Relaxed structures: BSb

Films of BSb with (110) faces were cut to different thicknesses. Each has the bulk's composition, and bare surfaces. The in-plane lattice was held at the bulk's, and all atoms relaxed.

BSb (F-43m), relaxed in r2SCAN+D3(BJ) (VASP):
{"group": "F-43m", "cell": {"a": 5.234}, "sites": [["B", "4a", 0, 0, 0], ["Sb", "4c", 0.25, 0.25, 0.25]]}

BSb (F-43m), relaxed in RPBE (SIESTA):
{"group": "F-43m", "cell": {"a": 5.344}, "sites": [["B", "4a", 0, 0, 0], ["Sb", "4d", 0.25, 0.25, 0.75]]}

The (110) surface of BSb (F-43m), 3.7 Å film, relaxed in r2SCAN (VASP):
4
Lattice="5.2566 0 0 0 3.717 0 0 0 14.8428" pbc="T T F"
Sb 1.515 0 6.315
B 2.428 1.858 7.16
B 5.056 0 7.683
Sb 4.143 1.858 8.528

The (110) surface of BSb (F-43m), 3.7 Å film, relaxed in PBEsol (VASP):
4
Lattice="5.2335 0 0 0 3.7007 0 0 0 14.8428" pbc="T T F"
Sb 1.513 0 6.319
B 2.412 1.85 7.17
B 5.029 0 7.673
Sb 4.13 1.85 8.524

The (110) surface of BSb (F-43m), 3.7 Å film, relaxed in r2SCAN+D3(BJ) (VASP):
4
Lattice="5.2339 0 0 0 3.7009 0 0 0 14.8428" pbc="T T F"
Sb 1.507 0 6.304
B 2.419 1.85 7.158
B 5.036 0 7.685
Sb 4.124 1.85 8.539

The (110) surface of BSb (F-43m), 3.7 Å film, relaxed in RPBE (SIESTA):
4
Lattice="5.3441 0 0 0 3.7789 0 0 0 14.8428" pbc="T T F"
Sb 1.537 0 6.293
B 2.472 1.889 7.149
B 5.144 0 7.694
Sb 4.209 1.889 8.55

The (110) surface of BSb (F-43m), 5.5 Å film, relaxed in r2SCAN (VASP):
6
Lattice="5.2566 0 0 0 3.717 0 0 0 16.6856" pbc="T T F"
Sb 1.314 0 6.259
B 2.446 1.858 6.862
B 0.189 0 8.343
Sb 4.117 1.858 8.343
B 2.446 1.858 9.824
Sb 1.314 0 10.427

The (110) surface of BSb (F-43m), 5.5 Å film, relaxed in PBEsol (VASP):
6
Lattice="5.2335 0 0 0 3.7007 0 0 0 16.6856" pbc="T T F"
Sb 1.311 0 6.273
B 2.417 1.85 6.904
B 0.205 0 8.343
Sb 4.113 1.85 8.343
B 2.417 1.85 9.781
Sb 1.311 0 10.413

The (110) surface of BSb (F-43m), 5.5 Å film, relaxed in r2SCAN+D3(BJ) (VASP):
6
Lattice="5.2339 0 0 0 3.7009 0 0 0 16.6856" pbc="T T F"
Sb 1.305 0 6.255
B 2.438 1.85 6.859
B 0.193 0 8.343
Sb 4.099 1.85 8.343
B 2.438 1.85 9.827
Sb 1.305 0 10.431

The (110) surface of BSb (F-43m), 5.5 Å film, relaxed in RPBE (SIESTA):
6
Lattice="5.3441 0 0 0 3.7789 0 0 0 16.6856" pbc="T T F"
Sb 1.337 0 6.222
B 2.484 1.889 6.842
B 0.197 0 8.343
Sb 4.186 1.889 8.343
B 2.484 1.889 9.843
Sb 1.337 0 10.464

The (110) surface of BSb (F-43m), 7.4 Å film, relaxed in r2SCAN (VASP):
8
Lattice="5.2566 0 0 0 3.717 0 0 0 18.5284" pbc="T T F"
Sb 1.299 0 6.265
B 2.413 1.858 6.888
B 0.104 0 8.301
Sb 4.069 1.858 8.353
Sb 1.44 0 10.175
B 2.732 1.858 10.227
B 5.041 0 11.64
Sb 3.928 1.858 12.264

The (110) surface of BSb (F-43m), 7.4 Å film, relaxed in PBEsol (VASP):
8
Lattice="5.2335 0 0 0 3.7007 0 0 0 18.5284" pbc="T T F"
Sb 1.288 0 6.281
B 2.398 1.85 6.905
B 0.108 0 8.307
Sb 4.055 1.85 8.357
Sb 1.439 0 10.172
B 2.725 1.85 10.221
B 5.015 0 11.624
Sb 3.905 1.85 12.248

The (110) surface of BSb (F-43m), 7.4 Å film, relaxed in r2SCAN+D3(BJ) (VASP):
8
Lattice="5.2339 0 0 0 3.7009 0 0 0 18.5284" pbc="T T F"
Sb 1.289 0 6.258
B 2.403 1.85 6.885
B 0.108 0 8.299
Sb 4.05 1.85 8.356
Sb 1.433 0 10.173
B 2.725 1.85 10.229
B 5.02 0 11.643
Sb 3.906 1.85 12.27

The (110) surface of BSb (F-43m), 7.4 Å film, relaxed in RPBE (SIESTA):
8
Lattice="5.3441 0 0 0 3.7789 0 0 0 18.5284" pbc="T T F"
Sb 1.323 0 6.212
B 2.452 1.889 6.851
B 0.106 0 8.279
Sb 4.134 1.889 8.34
Sb 1.462 0 10.188
B 2.778 1.889 10.249
B 5.124 0 11.677
Sb 3.996 1.889 12.316

The (110) surface of BSb (F-43m), 9.2 Å film, relaxed in r2SCAN (VASP):
10
Lattice="5.2566 0 0 0 3.717 0 0 0 20.3712" pbc="T T F"
Sb 1.268 0 6.261
B 2.385 1.858 6.874
B 0.093 0 8.315
Sb 4.054 1.858 8.321
Sb 1.403 0 10.186
B 2.711 1.858 10.186
Sb 4.054 1.858 12.05
B 0.093 0 12.056
B 2.385 1.858 13.497
Sb 1.268 0 14.11

The (110) surface of BSb (F-43m), 9.2 Å film, relaxed in PBEsol (VASP):
10
Lattice="5.2335 0 0 0 3.7007 0 0 0 20.3712" pbc="T T F"
Sb 1.255 0 6.281
B 2.367 1.85 6.897
B 0.098 0 8.326
Sb 4.04 1.85 8.328
Sb 1.402 0 10.186
B 2.703 1.85 10.186
B 0.098 0 12.045
Sb 4.04 1.85 12.043
B 2.367 1.85 13.474
Sb 1.255 0 14.09

The (110) surface of BSb (F-43m), 9.2 Å film, relaxed in r2SCAN+D3(BJ) (VASP):
10
Lattice="5.2339 0 0 0 3.7009 0 0 0 20.3712" pbc="T T F"
Sb 1.257 0 6.261
B 2.376 1.85 6.875
B 0.095 0 8.319
Sb 4.035 1.85 8.326
Sb 1.398 0 10.186
B 2.703 1.85 10.186
Sb 4.035 1.85 12.045
B 0.095 0 12.052
B 2.376 1.85 13.496
Sb 1.257 0 14.11

The (110) surface of BSb (F-43m), 9.2 Å film, relaxed in RPBE (SIESTA):
10
Lattice="5.3441 0 0 0 3.7789 0 0 0 20.3712" pbc="T T F"
Sb 1.292 0 6.194
B 2.422 1.889 6.824
B 0.096 0 8.278
Sb 4.12 1.889 8.292
Sb 1.424 0 10.186
B 2.755 1.889 10.186
B 0.096 0 12.093
Sb 4.12 1.889 12.079
B 2.422 1.889 13.547
Sb 1.292 0 14.177
